Relaxed structures: Ga2Se3

Films of Ga2Se3 with (010) faces were cut to different thicknesses. Each has the bulk's composition, and bare surfaces. The in-plane lattice was held at the bulk's, and all atoms relaxed.

Ga2Se3 (Cc), relaxed in PBE (GPAW):
{"group": "Cc", "cell": {"a": 6.81, "b": 11.982, "c": 6.774, "beta": 108.64}, "sites": [["Ga", "4a", 0.0006, 0.4145, 0.9988], ["Ga", "4a", 0.4686, 0.2508, 0.9948], ["Se", "4a", 0.3357, 0.0777, 0.1127], ["Se", "4a", 0.3568, 0.2587, 0.6073], ["Se", "4a", 0.3681, 0.4144, 0.1388]]}

The (010) surface of Ga2Se3 (Cc), 6.0 Å film, relaxed in PBE (GPAW):
10
Lattice="6.774 -0.0002 0 -2.1765 6.4531 0 0 0 17.1296" pbc="T T F"
Se 2.15 0.902 6.501
Se 4.555 4.261 6.505
Ga 2.567 3.143 7.092
Se 5.616 0.956 8.341
Ga 3.233 0.225 8.561
Ga 5.532 3.452 8.569
Se 1.141 4.182 8.788
Ga -1.908 6.37 10.038
Se 2.256 1.034 10.625
Se 4.449 4.128 10.628

The (010) surface of Ga2Se3 (Cc), 12.0 Å film, relaxed in PBE (GPAW):
20
Lattice="6.774 -0.0002 0 -2.1765 6.4531 0 0 0 23.1204" pbc="T T F"
Se 4.636 4.202 6.388
Se 2.105 0.915 6.634
Ga 2.641 3.17 7.056
Se 5.699 0.939 8.441
Ga 5.556 3.475 8.51
Ga 3.34 0.212 8.58
Se 1.178 4.184 8.735
Ga 4.544 6.44 10.515
Se 2.211 1.054 10.639
Se 4.457 4.064 10.552
Se 5.598 1.053 12.481
Se 1.07 4.064 12.568
Ga 1.157 6.44 12.605
Se 4.565 4.184 14.385
Ga -0.047 0.212 14.541
Ga 2.169 3.475 14.611
Se 2.312 0.939 14.679
Ga -0.746 3.17 16.064
Se 5.492 0.915 16.487
Se 1.249 4.202 16.732

The (010) surface of Ga2Se3 (Cc), 18.0 Å film, relaxed in PBE (GPAW):
30
Lattice="6.774 -0.0002 0 -2.1765 6.4531 0 0 0 29.1113" pbc="T T F"
Se 4.647 4.204 6.392
Se 2.123 0.912 6.621
Ga 2.653 3.167 7.053
Se 5.715 0.938 8.435
Ga 5.567 3.472 8.511
Ga 3.357 0.209 8.568
Se 1.191 4.181 8.733
Ga 4.56 6.44 10.511
Se 2.228 1.056 10.625
Se 4.474 4.065 10.556
Se 5.624 1.058 12.477
Se 1.038 4.079 12.595
Ga 1.191 6.451 12.582
Se 4.618 4.153 14.456
Ga -0.062 0.207 14.556
Ga 2.237 3.433 14.555
Se 2.319 0.927 14.655
Se 5.513 0.852 16.516
Ga 5.666 3.225 16.529
Se 1.149 4.285 16.634
Se 4.527 4.282 18.487
Se 2.175 0.839 18.555
Ga 2.261 3.213 18.6
Se 5.666 0.955 20.378
Ga -1.119 3.436 20.543
Ga 3.268 0.246 20.6
Se 1.24 4.165 20.676
Ga -1.822 6.394 22.058
Se 4.421 4.138 22.49
Se 2.348 0.978 22.72
